Relaxed structures: In7Te10

In In7Te10, one Te atom in 20 (site 5 of 5) was replaced by Fe or Ni. All runs used one cell of 34 atoms, in which the atoms and the lattice relaxed.

In7Te10 (R32), relaxed in HSE06:
{"group": "R32", "cell": {"a": 15.332, "c": 19.199}, "sites": [["In", "6c", 0, 0, 0.0733], ["In", "18f", 0.0061, 0.5869, 0.7498], ["In", "18f", 0.0778, 0.8846, 0.2722], ["Te", "6c", 0, 0, 0.3348], ["Te", "9d", 0, 0.4117, 0], ["Te", "9e", 0, 0.8272, 0.5], ["Te", "18f", 0.0295, 0.5632, 0.3942], ["Te", "18f", 0.0522, 0.1904, 0.132]]}

Fe substituting for Te (site 5 of 5) in In7Te10 (R32), 1 in 20, spin-polarized, relaxed in HSE06:
34
Lattice="7.5182 4.4707 6.2702 -7.5173 4.2619 6.4121 -0.1839 -8.553 6.2169" pbc="T T T"
In -0.396 0.362 1.623
In 0.077 2.643 4.476
Te 0.696 -3.806 5.03
In 2.061 -1.325 5.012
Te 2.954 2.704 5.019
Te -3.772 1.126 5.19
In -2.192 -1.242 5.267
Te 0.019 0.243 6.161
Te -2.961 -3.643 6.599
In 3.123 3.154 7.832
In 0.954 -4.21 7.9
In -4.494 1.163 7.952
Fe -1.47 -5.508 8.236
Te -5.196 3.779 8.73
Te 5.689 2.498 8.81
Te 1.209 -1.858 9.328
Te -2.593 -0.027 9.525
Te 1.205 2.14 9.493
Te 5.585 -2.176 10.023
Te -0.689 6.2 10.189
Te -5.135 -3.777 10.449
In 3.07 -3.031 10.952
In 1.218 4.345 11.101
In -4.469 -1.129 11.187
Te -1.519 -4.144 12.366
Te -3.029 3.496 12.534
Te -0.021 0.149 12.608
In 0.139 -2.424 13.738
Te 3.03 -2.531 13.777
In -2.408 1.163 13.81
Te 0.749 3.949 13.876
Te -3.934 -1.204 13.957
In 2.053 1.437 14.027
In -0.274 0.159 17.688

Fe substituting for Te (site 5 of 5) in In7Te10 (R32), 1 in 20, spin-polarized, relaxed in PBEsol:
34
Lattice="7.1862 4.3017 6.1178 -7.2454 4.1709 6.2786 -0.1424 -8.4134 6.157" pbc="T T T"
In -0.422 0.431 1.704
In -0.129 2.481 4.281
Te 0.689 -3.771 4.848
Te 2.78 2.621 4.83
In 2.051 -1.3 4.917
Te -3.573 1.119 5.033
In -2.06 -1.305 5.242
Te 0.074 0.26 6.163
Te -2.814 -3.758 6.489
In 0.623 -4.29 7.716
In 3.007 2.958 7.651
In -4.233 1.192 7.805
Fe -1.685 -5.582 8.085
Te -4.903 3.826 8.541
Te 5.545 2.257 8.631
Te 0.997 -1.892 9.114
Te -2.315 -0.093 9.299
Te 1.041 1.965 9.29
Te 5.434 -2.052 9.829
Te -0.852 6.043 10.012
Te -4.832 -3.855 10.33
In 2.935 -2.976 10.733
In 1.063 4.176 10.899
In -4.189 -1.183 10.991
Te -1.556 -4.121 12.183
Te -0.025 0.035 12.26
Te -2.754 3.466 12.252
In -2.338 1.09 13.549
Te 3.156 -2.576 13.607
In 0.157 -2.439 13.569
Te 0.652 3.827 13.683
Te -3.857 -1.256 13.783
In 1.937 1.311 13.805
In -0.317 0.127 17.442

Fe substituting for Te (site 5 of 5) in In7Te10 (R32), 1 in 20, spin-polarized, relaxed in r2SCAN:
34
Lattice="7.4371 4.4387 6.2497 -7.4845 4.2759 6.4172 -0.1663 -8.5802 6.2409" pbc="T T T"
In -0.4 0.389 1.647
In -0.001 2.608 4.431
Te 0.69 -3.825 5.012
In 2.059 -1.34 5.006
Te 2.897 2.702 4.995
Te -3.734 1.134 5.188
In -2.175 -1.266 5.279
Te 0.029 0.238 6.173
Te -2.923 -3.673 6.63
In 3.078 3.135 7.815
In 0.834 -4.286 7.891
In -4.448 1.179 7.958
Fe -1.529 -5.623 8.214
Te -5.15 3.805 8.727
Te 5.64 2.447 8.79
Te 1.136 -1.926 9.333
Te -2.549 -0.035 9.529
Te 1.154 2.12 9.485
Te 5.55 -2.187 10.024
Te -0.743 6.197 10.195
Te -5.084 -3.798 10.485
In 3.035 -3.057 10.955
In 1.161 4.325 11.103
In -4.432 -1.133 11.201
Te -1.511 -4.196 12.411
Te -2.986 3.486 12.524
Te -0.042 0.105 12.606
Te 3.089 -2.561 13.802
In 0.145 -2.45 13.777
In -2.424 1.143 13.823
Te 0.707 3.926 13.884
Te -3.955 -1.221 13.982
In 2.015 1.408 14.042
In -0.31 0.143 17.723

Ni substituting for Te (site 5 of 5) in In7Te10 (R32), 1 in 20, relaxed in HSE06:
34
Lattice="7.5275 4.4258 6.2516 -7.5006 4.171 6.3981 -0.2139 -8.452 6.2233" pbc="T T T"
In -0.301 0.621 1.623
In 0.028 2.596 4.441
Te 0.703 -3.799 4.957
In 2.044 -1.298 5.006
Te 2.919 2.629 4.98
Te -3.763 1.066 5.178
In -2.18 -1.305 5.293
Te -0.001 0.24 6.165
Te -2.813 -3.688 6.732
In 0.928 -4.262 7.773
In 3.152 3.08 7.794
In -4.5 1.137 7.921
Ni -1.293 -5.379 8.335
Te -5.148 3.754 8.731
Te 5.786 2.669 8.754
Te 0.984 -1.999 9.338
Te -2.569 0.005 9.507
Te 1.309 2.015 9.512
Te 5.47 -2.09 10.001
Te -0.689 6.13 10.224
Te -5.165 -3.812 10.433
In 2.975 -3.013 10.928
In -4.415 -1.189 11.126
In 1.235 4.256 11.074
Te -1.625 -4.156 12.38
Te -3.056 3.471 12.549
Te -0.032 0.114 12.59
In 0.051 -2.453 13.747
Te 2.913 -2.518 13.743
In -2.42 1.125 13.782
Te 0.781 3.844 13.849
Te -3.93 -1.266 13.91
In 2.124 1.342 13.973
In -0.304 0.238 17.677

Ni substituting for Te (site 5 of 5) in In7Te10 (R32), 1 in 20, relaxed in PBEsol:
34
Lattice="7.1337 4.2844 6.0945 -7.2479 4.1531 6.3231 -0.1709 -8.373 6.1642" pbc="T T T"
In -0.403 0.473 1.605
In -0.252 2.494 4.225
Te 0.653 -3.76 4.848
Te 2.696 2.624 4.832
In 2 -1.278 4.919
Te -3.618 1.113 5.082
In -2.091 -1.3 5.256
Te 0.028 0.302 6.138
Te -2.746 -3.764 6.549
In 2.944 2.969 7.648
In 0.577 -4.271 7.7
In -4.269 1.193 7.85
Ni -1.634 -5.569 8.066
Te 5.508 2.317 8.608
Te -4.91 3.827 8.596
Te 0.89 -1.91 9.155
Te 1.061 1.901 9.343
Te -2.353 -0.074 9.36
Te 5.358 -2.022 9.81
Te -0.92 5.981 10
Te -4.855 -3.86 10.373
In 2.878 -2.946 10.76
In 0.983 4.126 10.934
In -4.224 -1.19 11.036
Te -1.623 -4.085 12.208
Te -0.074 0.032 12.297
Te -2.815 3.477 12.313
Te 3.136 -2.522 13.628
In 0.137 -2.448 13.596
In -2.391 1.088 13.581
Te 0.586 3.783 13.719
Te -3.917 -1.257 13.835
In 1.933 1.29 13.813
In -0.399 0.108 17.405

Ni substituting for Te (site 5 of 5) in In7Te10 (R32), 1 in 20, relaxed in r2SCAN:
34
Lattice="7.5283 4.451 6.271 -7.4995 4.1844 6.4229 -0.2228 -8.4538 6.2204" pbc="T T T"
In -0.343 0.63 1.611
In -0.015 2.627 4.441
Te 0.71 -3.788 4.945
In 2.052 -1.277 4.981
Te 2.9 2.66 4.992
Te -3.759 1.067 5.177
In -2.17 -1.314 5.294
Te 0.005 0.254 6.169
Te -2.791 -3.694 6.788
In 0.913 -4.242 7.777
In 3.144 3.091 7.812
In -4.491 1.149 7.931
Ni -1.295 -5.379 8.325
Te -5.154 3.779 8.719
Te 5.784 2.662 8.766
Te 0.984 -1.961 9.335
Te -2.554 0.012 9.52
Te 1.3 2.025 9.543
Te 5.464 -2.045 10.015
Te -0.708 6.148 10.271
Te -5.167 -3.811 10.481
In 2.965 -2.978 10.953
In 1.231 4.273 11.114
In -4.403 -1.174 11.157
Te -1.641 -4.133 12.429
Te -0.032 0.139 12.628
Te -3.043 3.507 12.561
Te 2.922 -2.497 13.782
In 0.049 -2.431 13.793
In -2.425 1.163 13.821
Te -3.929 -1.236 13.949
Te 0.78 3.876 13.897
In 2.121 1.362 14.031
In -0.326 0.264 17.717
